Relaxed structures: CdGa2Se4

The Ga and Cd atoms of CdGa2Se4 were arranged in different patterns on the sites that they share. All patterns used one cell of 14 atoms with 6 of these sites, and the atoms and the lattice relaxed.

CdGa2Se4 (C2), relaxed in PBEsol (VASP):
{"group": "C2", "cell": {"a": 8.103, "b": 10.774, "c": 5.731, "beta": 134.98}, "sites": [["Cd", "2a", 0, 0, 0], ["Ga", "2a", 0, 0.4999, 0], ["Ga", "2b", 0, 0.75, 0.5], ["Se", "4c", 0.2226, 0.3599, 0.4669], ["Se", "4c", 0.2441, 0.6401, 0.0215]]}

CdGa2Se4 (Fmm2), relaxed in PBEsol (VASP):
{"group": "Fmm2", "cell": {"a": 7.745, "b": 7.75, "c": 11.676}, "sites": [["Cd", "4a", 0, 0, 0.2499], ["Ga", "8b", 0.25, 0.25, 0], ["Se", "8c", 0, 0.2182, 0.875], ["Se", "8d", 0.218, 0, 0.625]]}

CdGa2Se4 (Aem2), relaxed in PBEsol (VASP):
{"group": "Aem2", "cell": {"a": 8.095, "b": 7.948, "c": 10.975}, "sites": [["Cd", "4b", 0.5, 0, 0.4958], ["Ga", "4a", 0, 0, 0.008], ["Ga", "4c", 0.2433, 0.25, 0.2507], ["Se", "4c", 0.0137, 0.25, 0.8735], ["Se", "4c", 0.4911, 0.25, 0.8424], ["Se", "8d", 0.2361, 0.0144, 0.6397]]}

CdGa2Se4 (P1), relaxed in PBEsol (VASP):
14
Lattice="2.7909 2.781 5.6277 -2.7748 -2.7937 5.6264 5.5909 -5.5999 0.0146" pbc="T T T"
Se 4.292 -4.053 1.341
Se 1.351 -1.449 1.496
Se 1.153 -4.041 4.033
Se 4.308 -1.408 4.065
Se -1.146 -1.572 4.182
Se 6.908 -4.182 4.253
Ga -2.717 -2.746 5.606
Cd 2.777 -2.851 5.673
Ga -0.031 -0.075 5.738
Se 4.057 -4.536 7.168
Se 1.458 -1.203 7.268
Cd 5.579 -2.873 8.447
Ga 0.042 -2.743 8.462
Ga 2.844 -2.744 11.134
